Computed properties of Al2GaPAs2 (P1)

This crystal was modelled from Ga3PAs2 (P3m1; itself made from GaAs by substitution) by replacing 66.7% of the Ga by Al in an ordered pattern.

PBEsol: plane-wave DFT (VASP), gave the structure
HSE06@PBE: hybrid DFT (GPAW), at the PBEsol geometry
PET-MAD-S 1.6: machine-learned potential, relaxed for itself

Computing times, on virtual CPUs of a shared server
Method | k-points | One run
PBEsol (VASP) | 3×3×2 | not given
r2SCAN (GPAW) | 3×3×2 | 3.8 min on 2 CPUs
HSE06@PBE (GPAW) | 2×2×1 | 55 s on 2 CPUs
PET-MAD-S 1.6 | n/a | under 1 s on 1 CPU
One run is the wall time to compute the 18-atom cell from scratch, at fixed geometry with those k-points, plus any analysis of its bands, orbitals and charges, which differs between methods.

The formation energy's elemental references include orthorhombic P.

The crystal is triclinic (P1). Its primitive cell in POSCAR format:
Al2GaPAs2
1.0
0.0001 -6.8614 -0.0001
5.9422 3.4307 0.0001
0.0001 0.0001 9.7031
P Al Ga As
3 6 3 6
Direct
0.9993 0.6659 0.0833
0.3341 0.3333 0.0825
0.6667 0.0009 0.0825
0 0 0.0069
0.3329 0.6664 0.0069
0.3326 0.9993 0.6664
0.6669 0.6672 0.6664
0.3338 0.3334 0.3265
0.6666 0.0003 0.3265
0.6674 0.3339 0.006
0.0001 0.3336 0.6668
0.9997 0.666 0.3269
0 0.0003 0.7538
0.333 0.6664 0.7538
0.6668 0.3334 0.7531
0.3329 0.9996 0.4138
0.667 0.6668 0.4137
0.0001 0.3334 0.4142

Property | PBEsol | HSE06@PBE | PET-MAD-S 1.6
Band gap (eV) | 1.27 | 2.05 | n/a
Formation energy (eV/atom) | −0.423 | n/a | −0.585
Volume per atom (Å³) | 21.98 | n/a | 22.05
Bulk modulus (GPa) | n/a | n/a | 70

In PBEsol the gap is indirect; the valence edge is mainly As p.

At 0 K, PET-MAD-S 1.6 finds no imaginary vibration in a supercell of 72 atoms. Its PBEsol energy of mixing from Ga3PAs2 and Al3PAs2 in the P3m1 structure is +3 meV/atom.